Magnetic moments of MnCoAs (Pnma)

The starting structure is Materials Project mp-1102618.

VASP relaxed the atoms and the lattice in PBE, with PBE PAW potentials (Mn_pv, Co, As), a 520 eV cutoff, Gaussian smearing of 0.1 eV and 5×7×4 k-points along the computed cell's own vectors. The spins are collinear and spin–orbit coupling is left out, so no moment has an orbital part. An atom's moment is the part within a sphere round it, so the atoms' moments needn't add up to the cell's. In a test, such moments on V to Ni lay typically 0.2 to 0.4 μB from measured ordered moments. In a test, a search of spin orders like the one below ended with antiparallel spins for three in four known antiferromagnets, and with parallel ones for seven in eight ferromagnets.

Computing times, on virtual CPUs of a shared Intel Xeon server
Method | k-points | Work | Runs | Total CPU time
PBE (VASP) | 5×7×4 | 1 cell of 12 atoms, relaxed | 7 | 3 h
A total includes any relaxation, mostly from another method's geometry, and further runs for band edges, spin states, other properties or references, whose cells and meshes can differ.

The PBE formation energy is against the pure elements, each relaxed by the same method, and has no fitted corrections. In a test on known compounds, such values lay typically 0.05 eV per atom from measured enthalpies, and over 0.18 in one case of ten. It doesn't show whether the crystal is stable against other compounds.

The crystal is orthorhombic (Pnma). Its 12-atom cell in extended XYZ format, in Å:
12
Lattice="6.1369 0 0 0 3.6182 0 0 0 6.9601" pbc="T T T"
Mn 0.18 0.905 2.286
Mn 3.248 0.905 1.194
Mn 5.957 2.714 4.674
Mn 2.889 2.714 5.766
Co 0.864 0.905 6.514
Co 3.932 0.905 3.927
Co 5.273 2.714 0.447
Co 2.204 2.714 3.034
As 1.614 0.905 4.353
As 4.682 0.905 6.087
As 4.523 2.714 2.607
As 1.455 2.714 0.873

Spin moments in μB, in the same order of atoms:
PBE: 3.05 3.05 3.05 3.05 0.12 0.12 0.12 0.12 −0.07 −0.07 −0.07 −0.07

Net spin moment of the 12-atom cell: PBE gives 12.45 μB
Formation energy: PBE gives −0.264 eV/atom
Volume: PBE gives 12.88 Å³ per atom

In PBE the state given has parallel spins, and no gap or one of under 0.1 eV. Its spins started with sizes of 4 μB on Mn and 2.5 μB on Co. The crystal was first relaxed from a start with parallel spins, and two other patterns of signs were then tried at that geometry. The first state is the one given. The nearest other had antiparallel spins that cancel, and lay 42 meV per atom of Mn above it. An order that wasn't tried may lie lower. The relaxation kept the symmetry of the atoms and their starting spins. Any distortions of under 0.02 Å were then averaged out.